Crystal record: Gd2Tl2SbBi3 (P6/mmm)

The starting structure is that of LaGaBi2 (P6/mmm), with La replaced by Gd, Ga replaced by Tl, and the Bi on one of its sites replaced by Sb.

VASP relaxed the atoms and the lattice in PBE+U, with PBE PAW potentials (Sb, Gd, Tl_d, Bi), a 520 eV cutoff, Gaussian smearing of 0.1 eV, U = 6 eV on Gd f and 2×2×6 k-points along the computed cell's own vectors. The spins are collinear and spin–orbit coupling is left out, so no moment has an orbital part. An atom's moment is the part within a sphere round it, so the atoms' moments needn't add up to the cell's. In a test, a search of spin orders like the one below ended with antiparallel spins for three in four known antiferromagnets, and with parallel ones for seven in eight ferromagnets.

Computing times, on virtual CPUs of a shared Intel Xeon server
Method | k-points | Work | Runs | Total CPU time
PBE+U (VASP) | 2×2×6 | 1 cell of 24 atoms, relaxed | 7 | 16 h
A total includes any relaxation, mostly from another method's geometry, and further runs for band edges, spin states, other properties or references, whose cells and meshes can differ.

A machine-learned potential finds that the relaxed structure, once disturbed, distorts and gains about 52 meV per atom or more. The PBE+U formation energy is against the pure elements, each relaxed by the same method, and has no fitted corrections. In a test on known compounds, such values lay typically 0.05 eV per atom from measured enthalpies, and over 0.18 in one case of ten. It doesn't show whether the crystal is stable against other compounds.

The crystal is hexagonal (P6/mmm). Its 24-atom cell in extended XYZ format, in Å:
24
Lattice="13.924 0 0 -6.962 12.0585 0 0 0 4.5379" pbc="T T T"
Sb 6.962 0 2.269
Sb -3.481 6.029 2.269
Sb 3.481 6.029 2.269
Gd 0 5.628 2.269
Gd 2.088 9.245 2.269
Gd -2.088 9.245 2.269
Gd 6.962 6.431 2.269
Gd 9.05 2.814 2.269
Gd 4.874 2.814 2.269
Tl 11.117 0 2.269
Tl -5.558 9.627 2.269
Tl 1.404 2.431 2.269
Tl 2.807 0 2.269
Tl -1.404 2.431 2.269
Tl 5.558 9.627 2.269
Bi 9.062 0 0
Bi -4.531 7.848 0
Bi 2.431 4.211 0
Bi 4.862 0 0
Bi -2.431 4.211 0
Bi 4.531 7.848 0
Bi 0 8.039 0
Bi 6.962 4.019 0
Bi 0 0 0

Spin moments in μB, in the same order of atoms:
PBE+U: 0.00 0.00 0.00 6.95 6.95 6.95 −6.95 −6.95 −6.95 0.00 0.00 0.00 0.00 0.00 0.00 0.00 0.00 0.00 0.00 0.00 0.00 −0.09 0.09 0.00

Net spin moment of the 24-atom cell: PBE+U gives 0.00 μB
Formation energy: PBE+U gives −0.289 eV/atom
Volume: PBE+U gives 31.75 Å³ per atom

In PBE+U the state given has antiparallel spins that cancel, and no gap or one of under 0.1 eV. Its spins started with sizes of 7 μB on Gd. The crystal was first relaxed from a start with parallel spins, and two other patterns of signs were then tried at that geometry. The lower lay 14 meV per atom of Gd below the first state, so it was relaxed in its turn and is the one given. The first had parallel spins, with a net moment of 42.18 μB for this cell. An order that wasn't tried may lie lower. The relaxation kept the symmetry of the atoms and their starting spins. Any distortions of under 0.02 Å were then averaged out.